Relaxed structures: MnFe3Ni8

One point defect at a time was put into MnFe3Ni8: Fe vacancy (next to 2 Mn and 10 Ni); Mn-on-Fe antisite (next to 12 Ni). The perfect cell has 36 atoms. Its lattice was held, and the atoms relaxed.

MnFe3Ni8 (F222), spin-polarized, relaxed in PBEsol:
{"group": "F222", "cell": {"a": 4.929, "b": 7.053, "c": 14.856}, "sites": [["Fe", "4b", 0, 0, 0.5], ["Fe", "8g", 0, 0, 0.1622], ["Mn", "4d", 0.25, 0.25, 0.75], ["Ni", "4a", 0, 0, 0], ["Ni", "4c", 0.25, 0.25, 0.25], ["Ni", "8g", 0, 0, 0.3315], ["Ni", "8h", 0.25, 0.25, 0.0843], ["Ni", "8h", 0.25, 0.25, 0.5824]]}

A neutral Fe vacancy (next to 2 Mn and 10 Ni) in MnFe3Ni8 (F222), 36-atom cell, spin-polarized, relaxed in PBEsol:
35
Lattice="0 -7.0531 0 7.3935 -3.5265 0 0 3.5265 7.4282" pbc="T T T"
Fe 2.46 -7.06 0
Fe 4.934 -3.519 0
Ni 6.163 -8.822 1.222
Ni 3.697 -5.29 1.226
Ni 1.23 -1.758 1.222
Ni 1.234 -5.294 1.253
Ni 6.159 -5.285 1.253
Ni 3.697 -1.763 1.255
Fe 4.923 -7.058 2.412
Fe 2.47 -3.522 2.412
Fe 0 0 2.394
Ni 0 -3.527 2.451
Ni 4.946 -3.5 2.514
Ni 2.448 -0.026 2.514
Ni 1.272 -5.281 3.694
Mn 3.697 -5.29 3.716
Ni 6.121 -5.298 3.694
Ni 3.697 -1.763 3.717
Mn 1.144 -1.875 3.797
Mn 6.25 -1.651 3.797
Ni 4.925 -7.044 4.948
Ni 2.469 -3.535 4.948
Ni 0 0 4.922
Fe 4.929 -3.513 5.003
Fe 2.465 -0.013 5.003
Ni 6.186 -5.303 6.143
Ni 1.208 1.777 6.143
Ni 3.697 -5.29 6.204
Ni 1.244 -1.759 6.228
Ni 3.697 -1.763 6.18
Ni 6.15 -1.768 6.228
Ni 0 -3.527 7.366
Ni 4.935 -3.541 7.417
Fe 0 0 7.421
Ni 2.458 0.014 7.417

A neutral Mn-on-Fe antisite (next to 12 Ni) in MnFe3Ni8 (F222), 36-atom cell, spin-polarized, relaxed in PBEsol:
{"group": "F222", "cell": {"a": 7.053, "b": 14.787, "c": 14.856}, "sites": [["Fe", "8h", 0.25, 0.25, 0.5875], ["Fe", "8i", 0.25, 0.0831, 0.75], ["Fe", "16k", 0.2499, 0.0837, 0.088], ["Mn", "4b", 0, 0, 0.5], ["Mn", "4c", 0.25, 0.25, 0.25], ["Mn", "8f", 0, 0.1666, 0], ["Ni", "4a", 0, 0, 0], ["Ni", "4d", 0.25, 0.25, 0.75], ["Ni", "8f", 0, 0.1667, 0.5], ["Ni", "8g", 0, 0, 0.1657], ["Ni", "8g", 0, 0, 0.3324], ["Ni", "8h", 0.25, 0.25, 0.0807], ["Ni", "8i", 0.25, 0.0826, 0.25], ["Ni", "16k", 0.0016, 0.1663, 0.6653], ["Ni", "16k", 0.0018, 0.1663, 0.8327], ["Ni", "16k", 0.25, 0.083, 0.9189]]}
